Monoclinic YAgSSe from first principles

The starting structure is a calculated one from the Open Quantum Materials Database.

Method
Structure relaxed by HSE06 in the program VASP. Also run on that structure: LAK (VASP). Relaxed separately: r2SCAN (VASP) and the machine-learned potential MACE-MPA-0.

Computing times, on virtual CPUs of a shared Intel Xeon server
Method | k-points | One run
HSE06 (VASP) | 4×3×3 | 15 min on 16 CPUs
r2SCAN (VASP) | 7×4×4 | 4.1 min on 2 CPUs
LAK (VASP) | 7×4×4 | 14 min on 1 CPU
mTASK (VASP) | 7×4×4 | 28 min on 1 CPU
MACE-MPA-0 | n/a | under 1 s on 1 CPU
One run is the wall time to compute the 8-atom cell from scratch, at fixed geometry with those k-points, plus any analysis of its bands, orbitals and charges, which differs between methods. Semilocal runs correct the energies, forces and stresses of HSE06 (VASP) for a coarse k-mesh, and a single run's time leaves them out.

The formation energy's elemental references include the S8 molecule. The HSE06 k-mesh is coarse, which can put its gap about 0.05 eV off.

Structure
Monoclinic, P21 (No. 4), with a = 4.180 Å, b = 6.660 Å, c = 6.663 Å, β = 91.1°
S 2a (0.740, 0.296, 0.451)
Se 2a (0.278, 0.197, 0.950)
Y 2a (0.227, 0.493, 0.265)
Ag 2a (0.001, 0.001, 0.251)

Properties
Property | HSE06 | r2SCAN | MACE-MPA-0 | LAK
Band gap (eV) | 1.97 | 1.42 | n/a | 1.64
Formation energy (eV/atom) | −1.484 | −1.509 | −1.289 | n/a
Volume per atom (Å³) | 23.18 | 23.21 | 23.45 | n/a
Bulk modulus (GPa) | n/a | n/a | 55 | n/a
Harmonic-mean electron mass (m_e) | n/a | 0.430 | n/a | 0.582
Harmonic-mean hole mass (m_e) | n/a | 0.56 | n/a | 0.60

In HSE06 the gap is direct; the valence edge is mainly Se p and Ag d; the conduction edge is mainly Y d and Ag s. The hybrid DD-r2SCANH in the program VASP has no result, as it needs a permittivity, and no sound one was reached.

Stability
At 0 K, MACE-MPA-0 finds no imaginary vibration in a supercell of 64 atoms.